Relaxed structures: HfTi3C2N2

In HfTi3C2N2, a fraction x of the Ti atoms was replaced by Zr. Every composition used one cell of 16 atoms with 6 of these sites, and the atoms and the lattice relaxed.

HfTi3C2N2 (C2/m), relaxed in r2SCAN:
{"group": "C2/m", "cell": {"a": 5.353, "b": 3.09, "c": 10.221, "beta": 100.06}, "sites": [["C", "4i", 0.1204, 0.5, 0.8612], ["Hf", "2a", 0, 0, 0], ["N", "4i", 0.1275, 0, 0.3825], ["Ti", "2d", 0, 0.5, 0.5], ["Ti", "4i", 0.2478, 0, 0.7435]]}

HfTi3C2N2 (C2/m), relaxed in PBEsol:
{"group": "C2/m", "cell": {"a": 5.317, "b": 3.068, "c": 10.146, "beta": 100.06}, "sites": [["C", "4i", 0.1203, 0.5, 0.8609], ["Hf", "2a", 0, 0, 0], ["N", "4i", 0.1274, 0, 0.3822], ["Ti", "2d", 0, 0.5, 0.5], ["Ti", "4i", 0.2476, 0, 0.7424]]}

HfZrTi2C2N2 (C2/m), relaxed in PBEsol:
{"group": "C2/m", "cell": {"a": 20.503, "b": 3.14, "c": 5.435, "beta": 95.06}, "sites": [["C", "4i", 0.182, 0, 0.5517], ["C", "4i", 0.184, 0.5, 0.0706], ["Hf", "4i", 0.2492, 0.5, 0.7484], ["N", "4i", 0.0566, 0.5, 0.6774], ["N", "4i", 0.0576, 0, 0.1938], ["Ti", "2b", 0, 0.5, 0], ["Ti", "2c", 0, 0, 0.5], ["Ti", "4i", 0.1231, 0.5, 0.373], ["Zr", "4i", 0.12, 0, 0.8749]]}

HfZr2TiC2N2 (C2/m), relaxed in r2SCAN:
{"group": "C2/m", "cell": {"a": 5.589, "b": 3.227, "c": 10.628, "beta": 100.09}, "sites": [["C", "4i", 0.1234, 0.5, 0.8702], ["Hf", "2a", 0, 0, 0], ["N", "4i", 0.1295, 0, 0.3886], ["Ti", "2d", 0, 0.5, 0.5], ["Zr", "4i", 0.2479, 0, 0.7433]]}

HfZr2TiC2N2 (C2/m), relaxed in PBEsol:
{"group": "C2/m", "cell": {"a": 5.549, "b": 3.203, "c": 10.545, "beta": 100.09}, "sites": [["C", "4i", 0.1234, 0.5, 0.8702], ["Hf", "2a", 0, 0, 0], ["N", "4i", 0.1296, 0, 0.3887], ["Ti", "2d", 0, 0.5, 0.5], ["Zr", "4i", 0.2477, 0, 0.7423]]}

Hf2Zr5TiC4N4 (C2/m), relaxed in PBEsol:
{"group": "C2/m", "cell": {"a": 21.099, "b": 3.231, "c": 5.592, "beta": 95.07}, "sites": [["C", "4i", 0.1859, 0, 0.5611], ["C", "4i", 0.1862, 0.5, 0.063], ["Hf", "4i", 0.2499, 0.5, 0.7501], ["N", "4i", 0.0578, 0, 0.1791], ["N", "4i", 0.0587, 0.5, 0.6935], ["Ti", "2b", 0, 0.5, 0], ["Zr", "2c", 0, 0, 0.5], ["Zr", "4i", 0.1233, 0, 0.8763], ["Zr", "4i", 0.1241, 0.5, 0.3728]]}

HfZr3C2N2 (C2/m), relaxed in r2SCAN:
{"group": "C2/m", "cell": {"a": 5.679, "b": 3.28, "c": 10.857, "beta": 100.04}, "sites": [["C", "4i", 0.1245, 0.5, 0.8736], ["Hf", "2a", 0, 0, 0], ["N", "4i", 0.1264, 0, 0.3793], ["Zr", "2d", 0, 0.5, 0.5], ["Zr", "4i", 0.2493, 0.5, 0.2478]]}

HfZr3C2N2 (started in C2/m), relaxed in PBEsol:
{"group": "R-3m", "cell": {"a": 3.255, "c": 31.815}, "sites": [["C", "6c", 0, 0, 0.3754], ["Hf", "3a", 0, 0, 0], ["N", "6c", 0, 0, 0.1262], ["Zr", "3b", 0, 0, 0.5], ["Zr", "6c", 0, 0, 0.2504]]}
